Relaxed structures: Ba5Ta4O15

In Ba5Ta4O15, one Ta atom in 4 (3-fold site) was replaced by Na, Sc or Pb. All runs used one cell of 24 atoms, in which the atoms and the lattice relaxed.

Na substituting for Ta (3-fold site) in Ba5Ta4O15 (P-3m1), 1 in 4, spin-polarized, relaxed in r2SCAN (our DFT code):
24
Lattice="5.8205 0 0 -2.9103 5.0407 0 0 0 12.1555" pbc="T T T"
Ba 0 0 0.027
Ta 2.91 1.68 1.233
O 1.515 0.875 2.185
O 4.306 0.875 2.185
O 2.91 3.292 2.185
Ba 0 3.36 2.464
Na 0 0 3.676
O 0 2.1 4.856
O -1.091 3.991 4.856
O 1.091 3.991 4.856
Ba 2.91 1.68 5.348
Ba 0 3.36 7.25
O 1.418 0.819 7.498
O 4.402 0.819 7.498
O 2.91 3.403 7.498
Ta 0 0 8.386
Ba 2.91 1.68 9.618
O 0 1.703 9.793
O -1.435 4.189 9.793
O 1.435 4.189 9.793
Ta 0 3.36 10.9
O -1.437 2.531 12.041
O 1.437 2.531 12.041
O 0 5.019 12.041

Na substituting for Ta (3-fold site) in Ba5Ta4O15 (P-3m1), 1 in 4, spin-polarized, relaxed in PBEsol (our DFT code) (doubtful):
24
Lattice="5.7839 0 0 -2.8919 5.009 0 0 0 12.0504" pbc="T T T"
Ba 0 0 0.03
Ta 2.892 1.67 1.254
O 1.491 0.861 2.184
O 4.293 0.861 2.184
O 2.892 3.288 2.184
Ba 0 3.339 2.329
Na 0 0 3.605
O 0 2.258 4.838
O -0.936 3.88 4.838
O 0.936 3.88 4.838
Ba 2.892 1.67 5.412
Ba 0 3.339 7.33
O 1.418 0.818 7.384
O 4.366 0.818 7.384
O 2.892 3.372 7.384
Ta 0 0 8.31
Ba 2.892 1.67 9.556
O 0 1.688 9.667
O -1.43 4.165 9.667
O 1.43 4.165 9.667
Ta 0 3.339 10.818
O -1.427 2.515 11.93
O 1.427 2.515 11.93
O 0 4.988 11.93

Sc substituting for Ta (3-fold site) in Ba5Ta4O15 (P-3m1), 1 in 4, spin-polarized, relaxed in r2SCAN (our DFT code):
24
Lattice="5.7931 0 0 -2.8966 5.017 0 0 0 12.0319" pbc="T T T"
Ta 2.897 1.672 1.21
O 1.487 0.859 2.241
O 4.306 0.859 2.241
O 2.897 3.3 2.241
Ba 0 3.345 2.511
Sc 0 0 3.526
O 0 1.653 4.739
O -1.465 4.19 4.739
O 1.465 4.19 4.739
Ba 2.897 1.672 5.236
Ba 0 3.345 6.928
O 1.421 0.821 7.428
O 4.372 0.821 7.428
O 2.897 3.376 7.428
Ta 0 0 8.28
Ba 2.897 1.672 9.493
O 0 1.693 9.744
O -1.43 4.17 9.744
O 1.43 4.17 9.744
Ta 0 3.345 10.778
Ba 0 0 11.995
O -1.438 2.514 12.012
O 1.438 2.514 12.012
O 0 5.005 12.012

Sc substituting for Ta (3-fold site) in Ba5Ta4O15 (P-3m1), 1 in 4, spin-polarized, relaxed in PBEsol (our DFT code):
24
Lattice="5.7523 0 0 -2.8762 4.9817 0 0 0 11.9075" pbc="T T T"
Ta 2.876 1.661 1.217
O 1.465 0.846 2.239
O 4.287 0.846 2.239
O 2.876 3.29 2.239
Ba 0 3.321 2.488
Sc 0 0 3.558
O 0 1.698 4.686
O -1.406 4.133 4.686
O 1.406 4.133 4.686
Ba 2.876 1.661 5.184
Ba 0 3.321 6.838
O 1.425 0.823 7.325
O 4.327 0.823 7.325
O 2.876 3.336 7.325
Ta 0 0 8.184
Ba 2.876 1.661 9.385
O 0 1.669 9.63
O -1.431 4.147 9.63
O 1.431 4.147 9.63
Ta 0 3.321 10.666
Ba 0 0 11.886
O -1.43 2.495 11.886
O 1.43 2.495 11.886
O 0 4.973 11.886

Sc substituting for Ta (3-fold site) in Ba5Ta4O15 (P-3m1), 1 in 4, spin-polarized, relaxed in HSE06 (VASP):
24
Lattice="5.7813 0 0 -2.8906 5.0067 0 0 0 12.0865" pbc="T T T"
Ta 2.891 1.669 1.199
O 1.484 0.857 2.228
O 4.297 0.857 2.228
O 2.891 3.293 2.228
Ba 0 3.338 2.51
Sc 0 0 3.513
O 0 1.633 4.759
O -1.477 4.19 4.759
O 1.477 4.19 4.759
Ba 2.891 1.669 5.295
Ba 0 3.338 6.95
O 1.418 0.819 7.484
O 4.363 0.819 7.484
O 2.891 3.369 7.484
Ta 0 0 8.341
Ba 2.891 1.669 9.532
O 0 1.689 9.8
O -1.428 4.162 9.8
O 1.428 4.162 9.8
Ta 0 3.338 10.832
Ba 0 0 12.041
O -1.434 2.51 12.061
O 1.434 2.51 12.061
O 0 4.994 12.061

Pb substituting for Ta (3-fold site) in Ba5Ta4O15 (P-3m1), 1 in 4, spin-polarized, relaxed in r2SCAN (our DFT code):
24
Lattice="5.8216 0 0 -2.9108 5.0416 0 0 0 12.0494" pbc="T T T"
Ta 2.911 1.681 1.178
O 1.498 0.865 2.217
O 4.324 0.865 2.217
O 2.911 3.312 2.217
Ba 0 3.361 2.497
Pb 0 0 3.698
O 0 1.81 4.732
O -1.343 4.136 4.732
O 1.343 4.136 4.732
Ba 2.911 1.681 5.268
Ba 0 3.361 6.945
O 1.422 0.821 7.448
O 4.399 0.821 7.448
O 2.911 3.399 7.448
Ta 0 0 8.298
Ba 2.911 1.681 9.504
O 0 1.706 9.759
O -1.433 4.188 9.759
O 1.433 4.188 9.759
Ta 0 3.361 10.784
Ba 0 0 12.019
O -1.454 2.522 12.012
O 1.454 2.522 12.012
O 0 5.04 12.012

Pb substituting for Ta (3-fold site) in Ba5Ta4O15 (P-3m1), 1 in 4, spin-polarized, relaxed in PBEsol (our DFT code):
24
Lattice="5.7869 0 0 -2.8935 5.0116 0 0 0 11.9629" pbc="T T T"
Ta 2.893 1.671 1.171
O 1.481 0.855 2.204
O 4.306 0.855 2.204
O 2.893 3.302 2.204
Ba 0 3.341 2.492
Pb 0 0 3.697
O 0 1.822 4.714
O -1.315 4.1 4.714
O 1.315 4.1 4.714
Ba 2.893 1.671 5.246
Ba 0 3.341 6.901
O 1.426 0.823 7.379
O 4.361 0.823 7.379
O 2.893 3.365 7.379
Ta 0 0 8.233
Ba 2.893 1.671 9.422
O 0 1.685 9.677
O -1.434 4.169 9.677
O 1.434 4.169 9.677
Ta 0 3.341 10.705
Ba 0 0 11.932
O -1.445 2.507 11.92
O 1.445 2.507 11.92
O 0 5.01 11.92

Pb substituting for Ta (3-fold site) in Ba5Ta4O15 (P-3m1), 1 in 4, spin-polarized, relaxed in HSE06 (VASP):
24
Lattice="5.8054 0 0 -2.9027 5.0276 0 0 0 12.058" pbc="T T T"
Ta 2.903 1.676 1.178
O 1.49 0.86 2.212
O 4.316 0.86 2.212
O 2.903 3.307 2.212
Ba 0 3.352 2.501
Pb 0 0 3.685
O 0 1.805 4.717
O -1.34 4.125 4.717
O 1.34 4.125 4.717
Ba 2.903 1.676 5.293
Ba 0 3.352 6.931
O 1.419 0.819 7.464
O 4.387 0.819 7.464
O 2.903 3.39 7.464
Ta 0 0 8.32
Ba 2.903 1.676 9.506
O 0 1.7 9.776
O -1.43 4.178 9.776
O 1.43 4.178 9.776
Ta 0 3.352 10.799
Ba 0 0 12.028
O -1.45 2.515 12.023
O 1.45 2.515 12.023
O 0 5.026 12.023
